Relaxed structures: Zr2Ru3In

In Zr2Ru3In, one Ru atom in 12 (next to 6 Ru and 8 Zr) was replaced by Ni or Au. All runs used one cell of 24 atoms, in which the atoms and the lattice relaxed.

Zr2Ru3In (P4/mmm), relaxed in PBEsol:
{"group": "P4/mmm", "cell": {"a": 3.236, "c": 9.544}, "sites": [["In", "1b", 0, 0, 0.5], ["Ru", "1c", 0.5, 0.5, 0], ["Ru", "2h", 0.5, 0.5, 0.3304], ["Zr", "2g", 0, 0, 0.1717]]}

Zr2Ru3In (P4/mmm), relaxed in HSE06:
{"group": "P4/mmm", "cell": {"a": 3.242, "c": 9.614}, "sites": [["In", "1b", 0, 0, 0.5], ["Ru", "1c", 0.5, 0.5, 0], ["Ru", "2h", 0.5, 0.5, 0.3298], ["Zr", "2g", 0, 0, 0.1713]]}

Zr2Ru3In (P4/mmm), relaxed in HISS:
{"group": "P4/mmm", "cell": {"a": 3.235, "c": 9.602}, "sites": [["In", "1b", 0, 0, 0.5], ["Ru", "1c", 0.5, 0.5, 0], ["Ru", "2h", 0.5, 0.5, 0.3302], ["Zr", "2g", 0, 0, 0.1714]]}

Ni substituting for Ru (next to 6 Ru and 8 Zr) in Zr2Ru3In (P4/mmm), 1 in 12, relaxed in r2SCAN:
{"group": "I4/mmm", "cell": {"a": 6.517, "c": 19.193}, "sites": [["In", "8f", 0.25, 0.25, 0.25], ["Ni", "2a", 0, 0, 0], ["Ru", "2b", 0, 0, 0.5], ["Ru", "4c", 0, 0.5, 0], ["Ru", "4e", 0, 0, 0.1635], ["Ru", "4e", 0, 0, 0.3353], ["Ru", "8g", 0, 0.5, 0.1646], ["Zr", "16m", 0.2492, 0.2492, 0.4139]]}

Ni substituting for Ru (next to 6 Ru and 8 Zr) in Zr2Ru3In (P4/mmm), 1 in 12, relaxed in PBEsol:
{"group": "I4/mmm", "cell": {"a": 6.476, "c": 19.026}, "sites": [["In", "8f", 0.25, 0.25, 0.25], ["Ni", "2a", 0, 0, 0], ["Ru", "2b", 0, 0, 0.5], ["Ru", "4c", 0, 0.5, 0], ["Ru", "4e", 0, 0, 0.1633], ["Ru", "4e", 0, 0, 0.3355], ["Ru", "8g", 0, 0.5, 0.1644], ["Zr", "16m", 0.2493, 0.2493, 0.4141]]}

Ni substituting for Ru (next to 6 Ru and 8 Zr) in Zr2Ru3In (P4/mmm), 1 in 12, relaxed in HSE06:
{"group": "I4/mmm", "cell": {"a": 6.488, "c": 19.166}, "sites": [["In", "8f", 0.25, 0.25, 0.25], ["Ni", "2b", 0, 0, 0.5], ["Ru", "2a", 0, 0, 0], ["Ru", "4c", 0, 0.5, 0], ["Ru", "4e", 0, 0, 0.1642], ["Ru", "4e", 0, 0, 0.3371], ["Ru", "8g", 0, 0.5, 0.1641], ["Zr", "16m", 0.2489, 0.2489, 0.0861]]}

Au substituting for Ru (next to 6 Ru and 8 Zr) in Zr2Ru3In (P4/mmm), 1 in 12, relaxed in r2SCAN:
{"group": "I4/mmm", "cell": {"a": 6.561, "c": 19.235}, "sites": [["Au", "2b", 0, 0, 0.5], ["In", "8f", 0.25, 0.25, 0.25], ["Ru", "2a", 0, 0, 0], ["Ru", "4c", 0, 0.5, 0], ["Ru", "4e", 0, 0, 0.1658], ["Ru", "4e", 0, 0, 0.3365], ["Ru", "8g", 0, 0.5, 0.1647], ["Zr", "16m", 0.2455, 0.2455, 0.0878]]}

Au substituting for Ru (next to 6 Ru and 8 Zr) in Zr2Ru3In (P4/mmm), 1 in 12, relaxed in PBEsol:
{"group": "I4/mmm", "cell": {"a": 6.519, "c": 19.069}, "sites": [["Au", "2b", 0, 0, 0.5], ["In", "8f", 0.25, 0.25, 0.25], ["Ru", "2a", 0, 0, 0], ["Ru", "4c", 0, 0.5, 0], ["Ru", "4e", 0, 0, 0.1656], ["Ru", "4e", 0, 0, 0.3369], ["Ru", "8g", 0, 0.5, 0.1646], ["Zr", "16m", 0.2455, 0.2455, 0.0876]]}

Au substituting for Ru (next to 6 Ru and 8 Zr) in Zr2Ru3In (P4/mmm), 1 in 12, relaxed in HSE06:
{"group": "I4/mmm", "cell": {"a": 6.532, "c": 19.214}, "sites": [["Au", "2a", 0, 0, 0], ["In", "8f", 0.25, 0.25, 0.25], ["Ru", "2b", 0, 0, 0.5], ["Ru", "4c", 0, 0.5, 0], ["Ru", "4e", 0, 0, 0.1629], ["Ru", "4e", 0, 0, 0.3345], ["Ru", "8g", 0, 0.5, 0.1643], ["Zr", "16m", 0.2453, 0.2453, 0.4122]]}

Au substituting for Ru (next to 6 Ru and 8 Zr) in Zr2Ru3In (P4/mmm), 1 in 12, relaxed in HISS:
{"group": "I4/mmm", "cell": {"a": 6.516, "c": 19.187}, "sites": [["Au", "2b", 0, 0, 0.5], ["In", "8f", 0.25, 0.25, 0.25], ["Ru", "2a", 0, 0, 0], ["Ru", "4c", 0, 0.5, 0], ["Ru", "4e", 0, 0, 0.166], ["Ru", "4e", 0, 0, 0.3367], ["Ru", "8g", 0, 0.5, 0.1647], ["Zr", "16m", 0.2454, 0.2454, 0.088]]}
